Relaxed structures: Zr4Ge3Sn

Biaxial strain was applied to Zr4Ge3Sn in the (0001) plane. Positive strain is tensile. Indices refer to the conventional cell of the ordered crystal (P3m1). The atoms and the rest of the lattice relaxed, so that the only stress is the imposed one.

Zr4Ge3Sn (P3m1), -1.2% biaxial strain in the (0001) plane, relaxed in PBEsol (Quantum ESPRESSO):
{"group": "P3m1", "cell": {"a": 3.526, "c": 15.685}, "sites": [["Ge", "1a", 0, 0, 0.3093], ["Ge", "1a", 0, 0, 0.8362], ["Ge", "1c", "2/3", "1/3", 0.9222], ["Sn", "1b", "1/3", "2/3", 0.4211], ["Zr", "1a", 0, 0, 0.0409], ["Zr", "1a", 0, 0, 0.5634], ["Zr", "1b", "1/3", "2/3", 0.1924], ["Zr", "1c", "2/3", "1/3", 0.7145]]}

Zr4Ge3Sn (P3m1), +1.2% biaxial strain in the (0001) plane, relaxed in PBEsol (Quantum ESPRESSO):
{"group": "P3m1", "cell": {"a": 3.611, "c": 15.304}, "sites": [["Ge", "1a", 0, 0, 0.3098], ["Ge", "1a", 0, 0, 0.8369], ["Ge", "1c", "2/3", "1/3", 0.9224], ["Sn", "1b", "1/3", "2/3", 0.4186], ["Zr", "1a", 0, 0, 0.0418], ["Zr", "1a", 0, 0, 0.5602], ["Zr", "1b", "1/3", "2/3", 0.1962], ["Zr", "1c", "2/3", "1/3", 0.714]]}

Zr4Ge3Sn (P3m1), +2.4% biaxial strain in the (0001) plane, relaxed in PBEsol (Quantum ESPRESSO):
{"group": "P3m1", "cell": {"a": 3.654, "c": 15.169}, "sites": [["Ge", "1a", 0, 0, 0.3101], ["Ge", "1a", 0, 0, 0.8373], ["Ge", "1c", "2/3", "1/3", 0.9225], ["Sn", "1b", "1/3", "2/3", 0.4181], ["Zr", "1a", 0, 0, 0.0417], ["Zr", "1a", 0, 0, 0.5594], ["Zr", "1b", "1/3", "2/3", 0.1968], ["Zr", "1c", "2/3", "1/3", 0.7141]]}

Zr4Ge3Sn (P3m1), +2.4% biaxial strain in the (0001) plane, other dimensions held, relaxed in PBEsol (Quantum ESPRESSO):
{"group": "P3m1", "cell": {"a": 3.654, "c": 15.467}, "sites": [["Ge", "1a", 0, 0, 0.3096], ["Ge", "1a", 0, 0, 0.8376], ["Ge", "1c", "2/3", "1/3", 0.9223], ["Sn", "1b", "1/3", "2/3", 0.4178], ["Zr", "1a", 0, 0, 0.0414], ["Zr", "1a", 0, 0, 0.5601], ["Zr", "1b", "1/3", "2/3", 0.1966], ["Zr", "1c", "2/3", "1/3", 0.7145]]}
